Relaxed structures: TiCrP8

In TiCrP8, every Ti atom was replaced by V, Mo or W. Each began in the structure of TiCrP8, and the atoms and the lattice relaxed within its symmetry.

VCrP8 (C2), relaxed in r2SCAN (doubtful: a missing or small moment may come from starting with too little spin, or none):
{"group": "C2", "cell": {"a": 5.214, "b": 10.826, "c": 5.796, "beta": 110.63}, "sites": [["Cr", "2a", 0, 0.9367, 0], ["P", "4c", 0.225, 0.7224, 0.5615], ["P", "4c", 0.2256, 0.4106, 0.5762], ["P", "4c", 0.2268, 0.5884, 0.0717], ["P", "4c", 0.2272, 0.2798, 0.0594], ["V", "2b", 0, 0.0608, 0.5]]}

CrMoP8 (C2), relaxed in PBEsol:
{"group": "C2", "cell": {"a": 5.228, "b": 10.895, "c": 5.705, "beta": 110.37}, "sites": [["Cr", "2a", 0, 0.9408, 0], ["Mo", "2b", 0, 0.057, 0.5], ["P", "4c", 0.2225, 0.7206, 0.5593], ["P", "4c", 0.2235, 0.4046, 0.5793], ["P", "4c", 0.2257, 0.5915, 0.0639], ["P", "4c", 0.2276, 0.2844, 0.059]]}

CrWP8 (C2), relaxed in PBEsol:
{"group": "C2", "cell": {"a": 5.233, "b": 10.897, "c": 5.724, "beta": 110.54}, "sites": [["Cr", "2a", 0, 0.9404, 0], ["P", "4c", 0.223, 0.7209, 0.5609], ["P", "4c", 0.2237, 0.4046, 0.5792], ["P", "4c", 0.2261, 0.5914, 0.0638], ["P", "4c", 0.2277, 0.2843, 0.0586], ["W", "2b", 0, 0.0574, 0.5]]}

VCrP8 (C2), held on the lattice of TiCrP8, spin-polarized, relaxed in r2SCAN (doubtful):
{"group": "C2", "cell": {"a": 5.292, "b": 11.061, "c": 6.004, "beta": 111.49}, "sites": [["Cr", "2a", 0, 0.9299, 0], ["P", "4c", 0.222, 0.7304, 0.5635], ["P", "4c", 0.2226, 0.413, 0.5738], ["P", "4c", 0.2258, 0.5848, 0.067], ["P", "4c", 0.227, 0.2727, 0.0611], ["V", "2b", 0, 0.0682, 0.5]]}

VCrP8 (C2), held on the lattice of TiCrP8, spin-polarized, relaxed in PBEsol:
{"group": "C2", "cell": {"a": 5.236, "b": 10.912, "c": 5.821, "beta": 110.82}, "sites": [["Cr", "2a", 0, 0.9374, 0], ["P", "4c", 0.2264, 0.7213, 0.561], ["P", "4c", 0.2275, 0.41, 0.5768], ["P", "4c", 0.2285, 0.2808, 0.0597], ["P", "4c", 0.2287, 0.589, 0.0729], ["V", "2b", 0, 0.0602, 0.5]]}
